Relaxed structures: Au7Ag3

One point defect at a time was put into Au7Ag3: Ag-on-Au antisite (site 1 of 4); Au vacancy (site 2 of 4). The perfect cell has 30 atoms. Its lattice was held, and the atoms relaxed.

Au7Ag3 (P-1), relaxed in r2SCAN:
{"group": "P-1", "cell": {"a": 4.039, "b": 5.886, "c": 7.737, "alpha": 100.57, "beta": 105.13, "gamma": 90.0}, "sites": [["Ag", "1a", 0, 0, 0], ["Ag", "2i", 0.2006, 0.6001, 0.4013], ["Au", "1c", 0, 0.5, 0], ["Au", "2i", 0.2, 0.1001, 0.3994], ["Au", "2i", 0.3997, 0.7001, 0.7992], ["Au", "2i", 0.3999, 0.2011, 0.8]]}

Au7Ag3 (P-1), relaxed in PBEsol:
{"group": "P-1", "cell": {"a": 4.008, "b": 5.809, "c": 7.646, "alpha": 100.54, "beta": 105.2, "gamma": 90.0}, "sites": [["Ag", "1a", 0, 0, 0], ["Ag", "2i", 0.2006, 0.6, 0.4012], ["Au", "1c", 0, 0.5, 0], ["Au", "2i", 0.2, 0.1, 0.3996], ["Au", "2i", 0.3998, 0.7001, 0.7994], ["Au", "2i", 0.3999, 0.2009, 0.7999]]}

A neutral Ag-on-Au antisite (site 1 of 4) in Au7Ag3 (P-1), 30-atom cell, relaxed in r2SCAN:
{"group": "P-1", "cell": {"a": 7.139, "b": 7.737, "c": 9.995, "alpha": 95.91, "beta": 91.62, "gamma": 107.39}, "sites": [["Ag", "1d", 0.5, 0, 0], ["Ag", "1f", 0.5, 0, 0.5], ["Ag", "2i", 0.0319, 0.5988, 0.6333], ["Ag", "2i", 0.1679, 0.9997, 0.1666], ["Ag", "2i", 0.2983, 0.4009, 0.7002], ["Ag", "2i", 0.366, 0.5988, 0.9665], ["Au", "2i", 0.0358, 0.6003, 0.1335], ["Au", "2i", 0.1007, 0.7998, 0.9], ["Au", "2i", 0.1008, 0.7992, 0.4], ["Au", "2i", 0.1667, 0, 0.6672], ["Au", "2i", 0.2327, 0.1998, 0.9335], ["Au", "2i", 0.2328, 0.1993, 0.4338], ["Au", "2i", 0.3031, 0.3982, 0.1995], ["Au", "2i", 0.3665, 0.5993, 0.4664], ["Au", "2i", 0.4322, 0.7996, 0.7333], ["Au", "2i", 0.4354, 0.7998, 0.2327]]}

A neutral Ag-on-Au antisite (site 1 of 4) in Au7Ag3 (P-1), 30-atom cell, relaxed in PBEsol:
{"group": "P-1", "cell": {"a": 7.058, "b": 7.646, "c": 9.9, "alpha": 96.02, "beta": 91.32, "gamma": 107.42}, "sites": [["Ag", "1d", 0.5, 0, 0], ["Ag", "1f", 0.5, 0, 0.5], ["Ag", "2i", 0.0325, 0.5988, 0.6332], ["Ag", "2i", 0.1677, 0.9999, 0.1664], ["Ag", "2i", 0.2989, 0.401, 0.7003], ["Ag", "2i", 0.3664, 0.599, 0.9665], ["Au", "2i", 0.0351, 0.6003, 0.1334], ["Au", "2i", 0.1006, 0.7995, 0.3999], ["Au", "2i", 0.1007, 0.7998, 0.8999], ["Au", "2i", 0.1667, 0, 0.667], ["Au", "2i", 0.2329, 0.1997, 0.9334], ["Au", "2i", 0.2329, 0.1997, 0.4337], ["Au", "2i", 0.3021, 0.3987, 0.1996], ["Au", "2i", 0.3665, 0.5994, 0.4664], ["Au", "2i", 0.4326, 0.7997, 0.7333], ["Au", "2i", 0.4348, 0.7999, 0.2327]]}

A neutral Au vacancy (site 2 of 4) in Au7Ag3 (P-1), 30-atom cell, relaxed in r2SCAN:
29
Lattice="1.1785 4.0391 -5.7672 -7.4685 -2.0196 -0.0774 -1.1785 8.0783 5.7672" pbc="T T T"
Au -5.127 4.027 -4.115
Ag -2.313 3.991 -3.541
Au -6.857 2.015 -3.005
Ag -4.008 2.01 -2.384
Ag -4 6.059 -2.352
Au -1.139 2.033 -1.776
Au -1.134 6.037 -1.758
Au -5.718 -0.023 -1.186
Au -5.737 4.038 -1.23
Au -5.71 8.111 -1.171
Au -2.889 -0.016 -0.608
Au -2.872 4.036 -0.623
Au -2.886 8.102 -0.589
Ag -7.468 6.063 -0.07
Ag -7.414 10.1 -0.063
Ag 0 4.034 -0.001
Au -4.605 2.004 0.534
Au -4.604 6.073 0.534
Au -1.735 2.006 1.123
Au -1.733 6.068 1.146
Au -1.755 10.095 1.122
Au -6.324 4.045 1.685
Au -6.285 8.089 1.667
Ag -3.48 8.114 2.246
Ag -3.476 4.046 2.279
Au -0.616 4.051 2.889
Au -0.595 8.071 2.915
Ag -5.19 6.069 3.472
Au -2.344 6.063 4.052

A neutral Au vacancy (site 2 of 4) in Au7Ag3 (P-1), 30-atom cell, relaxed in PBEsol:
29
Lattice="1.1622 4.0084 -5.6919 -7.3781 -2.0042 -0.079 -1.1622 8.0168 5.6919" pbc="T T T"
Au -5.069 3.992 -4.061
Ag -2.285 3.962 -3.488
Au -6.784 1.997 -2.956
Ag -3.961 1.993 -2.353
Ag -3.953 6.013 -2.324
Au -1.127 2.011 -1.742
Au -1.124 5.997 -1.731
Au -5.65 -0.025 -1.174
Au -5.668 4.005 -1.214
Au -5.643 8.048 -1.166
Au -2.853 -0.016 -0.599
Au -2.839 4.003 -0.614
Au -2.853 8.044 -0.584
Ag -7.378 6.021 -0.076
Ag -7.328 10.021 -0.065
Ag 0 4.002 0.001
Au -4.548 1.989 0.525
Au -4.547 6.026 0.524
Au -1.712 1.99 1.114
Au -1.713 6.023 1.125
Au -1.732 10.021 1.108
Au -6.215 8.028 1.643
Au -6.246 4.016 1.659
Ag -3.43 4.014 2.249
Ag -3.437 8.052 2.218
Au -0.6 4.018 2.848
Au -0.586 8.013 2.866
Ag -5.121 6.025 3.418
Au -2.305 6.021 3.99
